Monoclinic NbWS4 from first principles

NbWS4 was built from NbS2 (R-3m) by replacing 50% of the Nb by W in an ordered pattern.

How was it computed?
We optimised the atoms and lattice with plane-wave r2SCAN+D3(BJ) in VASP, keeping the symmetry. For comparison we relaxed it with rev-vdW-DF2 (VASP).

Computing times, on virtual CPUs of a shared Intel Xeon server
Method | k-points | One run
r2SCAN+D3(BJ) (VASP) | 7×11×6 | not given
rev-vdW-DF2 (VASP) | 7×11×6 | not given
v2-sregTM (VASP) | 7×11×6 | not given
r2SCAN+rVV10 (VASP) | 7×11×6 | not given
HSE06+D3(BJ) (VASP) | 6×10×6 | not given
RPA@r2SCAN (VASP) | n/a | not given
PBEsol+DMFT (w2dynamics) | 10×6×6 | 11 min on 8 CPUs
One run is the wall time to compute the 6-atom cell from scratch, at fixed geometry with those k-points, plus any analysis of its bands, orbitals and charges, which differs between methods. HSE06+D3(BJ) (VASP) takes its exact exchange from every second k-point along each axis. The RPA's time for a cell covers about twenty starts of its program, on the primitive cell and several k-meshes, which count as one run. DMFT's k-points and times are for primitive cells, which can have fewer atoms, and one run covers its bands and all the iterations of its loop.

The formation energy's elemental references include the S8 molecule. Optical values are for the mean permittivity over polarisations, from direct transitions, broadened by 0.1 eV or more, and lack excitons, local fields and phonons. They have a k-mesh of their own (12×18×10), which can leave them a few per cent off. Free electrons have Gaussian fillings of 0.2 eV here, and an assumed damping of 0.1 eV. In tests on known metals, the reflectance of orange or red light was typically 5 points off, but up to 30 in coloured ones such as copper and gold. In tests on known crystals, the index and extinction at 193 nm were typically 0.1 off, and at times 0.6. A review of the runs doubts the reflectance at 589 nm and refractive index at 589 nm, as the result may have an error that comes from the set-up or the analysis.

Where are the atoms?
Monoclinic, P2/m (No. 10), with a = 5.677 Å, b = 3.276 Å, c = 6.364 Å, β = 107.8°
S 2m (0.240, 0, 0.743), 2n (0.248, 1/2, 0.253)
W 1a (0, 0, 0)
Nb 1e (1/2, 1/2, 0)

What is known of its stability?
At 0 K, rev-vdW-DF2 in the program Quantum ESPRESSO finds no imaginary vibration at the zone centre. The RPA's numerical error is about 5 meV per atom in a crystal with a clear gap and 15 in one without, or at times three times that, so it doesn't resolve smaller differences. In RPA@r2SCAN (VASP), at the r2SCAN+D3(BJ) geometry, this crystal's formation energy from the elements is −0.916 eV/atom.

What does the calculation predict?
Property | Method and value
Formation energy (eV/atom) | r2SCAN+D3(BJ) gives −0.948, rev-vdW-DF2 gives −0.929
Volume per atom (Å³) | r2SCAN+D3(BJ) gives 18.78, rev-vdW-DF2 gives 18.63
Reflectance at 589 nm (%) | r2SCAN+D3(BJ) gives 27.1, rev-vdW-DF2 gives 25.0
Refractive index at 589 nm | r2SCAN+D3(BJ) gives 1.39, rev-vdW-DF2 gives 1.78
Extinction coefficient at 193 nm | r2SCAN+D3(BJ) gives 2.14, rev-vdW-DF2 gives 2.26

It has no band gap in r2SCAN+D3(BJ), and the states at the Fermi level are mainly W d, Nb d and S p. It has none in HSE06+D3(BJ) either. The tight-binding model GFN1-xTB disagrees on the volume per atom, giving 16.31 Å³. Dynamical mean-field theory (PBEsol+DMFT in w2dynamics; U = 3 eV and J = 0.48 eV on Nb d; a static U of 3 eV on S p) describes the paramagnet at 600 K. Such results depend on U and J, and some true Mott insulators stay metals. The paramagnet is a Fermi liquid. It has a mass enhancement of 1.0 and no large unscreened d moment.